Computed properties of YSc2Sb3 (I4/mmm)

The starting structure is a calculated one from the Alexandria database (agm005643716).

How was it computed?
Structure relaxed by r2SCAN in our DFT code. Relaxed separately: PBEsol (our DFT code) and the machine-learned potential SevenNet-0.

Computing times, on virtual CPUs of a shared AMD EPYC server
Method | k-points | One run
r2SCAN (our DFT code) | 9×9×9 | 48 s on 1 CPU
r2SCAN (VASP) | 9×9×9 | not given
PBEsol (our DFT code) | 9×9×9 | 36 s on 1 CPU
r2SCAN-L (VASP) | 9×9×9 | not given
r2SCAN+SOC (our DFT code) | 9×9×9 | 68 s on 2 CPUs
OFR2 (VASP) | 9×9×9 | not given
HSE06 (our DFT code) | 9×9×9 | 32 s on 16 CPUs
SevenNet-0 | n/a | under 1 s on 1 CPU
One run is the wall time to compute the 6-atom cell from scratch, at fixed geometry with those k-points, plus any analysis of its bands, orbitals and charges, which differs between methods.

The density of states is a broadened average over interpolated bands, and can be 20% or more from the value at the Fermi level itself.

Where are the atoms?
The crystal is tetragonal (I4/mmm). Its primitive cell in extended XYZ format, in Å:
6
Lattice="0 -4.2512 0 -4.2512 0 0 2.1256 -2.1256 -8.9744" pbc="T T T"
Sc -2.126 -2.126 -2.983
Sc 0 -4.251 -5.992
Y 0 0 0
Sb -2.126 -2.126 0
Sb -2.126 -2.126 -5.906
Sb 0 -4.251 -3.069

What is known of its stability?
At 0 K, PBEsol finds no imaginary vibration at the zone centre.

What does the calculation predict?
Property | r2SCAN | PBEsol | SevenNet-0
Formation energy (eV/atom) | −1.204 | −1.037 | −1.021
Volume per atom (Å³) | 27.03 | 25.90 | 27.50
Bulk modulus (GPa) | n/a | 69 | 56
Density of states at E_F (states/eV per atom) | 0.13 | 0.18 | n/a
Shear modulus (GPa) | n/a | 37 | 17
Debye temperature from elasticity (K) | n/a | 284 | 196
Highest phonon at Γ (cm⁻¹) | n/a | 214 | 161

It has no band gap in r2SCAN, and the states at the Fermi level are mainly Sc d and Sb p. It has none in HSE06 either.